Relaxed structures: Co3Pd

In Co3Pd, every Pd atom was replaced by Cu, Ru, Ag or Ir. Each began in the structure of Co3Pd, and the atoms and the lattice relaxed within its symmetry.

Co3Ag (P-6m2), held on the lattice of Co3Pd, spin-polarized, relaxed in PBEsol (GPAW):
{"group": "P-6m2", "cell": {"a": 2.57, "c": 8.175}, "sites": [["Ag", "1a", 0, 0, 0], ["Co", "1b", 0, 0, 0.5], ["Co", "2h", "1/3", "2/3", 0.2725]]}
